Relaxed structures: LaCuF6

In LaCuF6, every La atom was replaced by Sc, Y, Nd or Gd. Each began in the structure of LaCuF6, and the atoms and the lattice relaxed within its symmetry.

LaCuF6 (R-3m), spin-polarized, relaxed in PBEsol (VASP):
{"group": "R-3m", "cell": {"a": 6.984, "c": 6.727}, "sites": [["Cu", "3a", 0, 0, 0], ["F", "18h", 0.0925, 0.5462, 0.8449], ["La", "3b", 0, 0, 0.5]]}

LaCuF6 (R-3m), spin-polarized, relaxed in r2SCAN (VASP):
{"group": "R-3m", "cell": {"a": 6.999, "c": 6.755}, "sites": [["Cu", "3a", 0, 0, 0], ["F", "18h", 0.0928, 0.5464, 0.8418], ["La", "3b", 0, 0, 0.5]]}

LaCuF6 (R-3m), spin-polarized, relaxed in BLYP (SIESTA) (doubtful):
{"group": "R-3m", "cell": {"a": 7.197, "c": 6.869}, "sites": [["Cu", "3a", 0, 0, 0], ["F", "18h", 0.095, 0.5475, 0.8522], ["La", "3b", 0, 0, 0.5]]}

ScCuF6 (R-3m), spin-polarized, unstable to distortion according to a learned potential, relaxed in r2SCAN (VASP):
{"group": "R-3m", "cell": {"a": 6.532, "c": 6.632}, "sites": [["Cu", "3a", 0, 0, 0], ["F", "18h", 0.082, 0.541, 0.8474], ["Sc", "3b", 0, 0, 0.5]]}

YCuF6 (R-3m), spin-polarized, unstable to distortion according to a learned potential, relaxed in r2SCAN (VASP):
{"group": "R-3m", "cell": {"a": 6.758, "c": 6.632}, "sites": [["Cu", "3a", 0, 0, 0], ["F", "18h", 0.0883, 0.5441, 0.8467], ["Y", "3b", 0, 0, 0.5]]}

YCuF6 (R-3m), spin-polarized, unstable to distortion according to a learned potential, relaxed in BLYP (SIESTA) (doubtful):
{"group": "R-3m", "cell": {"a": 6.954, "c": 6.757}, "sites": [["Cu", "3a", 0, 0, 0], ["F", "18h", 0.0918, 0.5459, 0.8573], ["Y", "3b", 0, 0, 0.5]]}

GdCuF6 (R-3m), spin-polarized, unstable to distortion according to a learned potential, relaxed in r2SCAN (VASP):
{"group": "R-3m", "cell": {"a": 6.821, "c": 6.651}, "sites": [["Cu", "3a", 0, 0, 0], ["F", "18h", 0.0896, 0.5448, 0.8458], ["Gd", "3b", 0, 0, 0.5]]}

GdCuF6 (R-3m), held on the lattice of LaCuF6, spin-polarized, relaxed in PBEsol (VASP):
{"group": "R-3m", "cell": {"a": 6.984, "c": 6.727}, "sites": [["Cu", "3a", 0, 0, 0], ["F", "18h", 0.0936, 0.5468, 0.8495], ["Gd", "3b", 0, 0, 0.5]]}

GdCuF6 (R-3m), held on the lattice of LaCuF6, spin-polarized, relaxed in r2SCAN (VASP):
{"group": "R-3m", "cell": {"a": 6.999, "c": 6.754}, "sites": [["Cu", "3a", 0, 0, 0], ["F", "18h", 0.0933, 0.5467, 0.8462], ["Gd", "3b", 0, 0, 0.5]]}
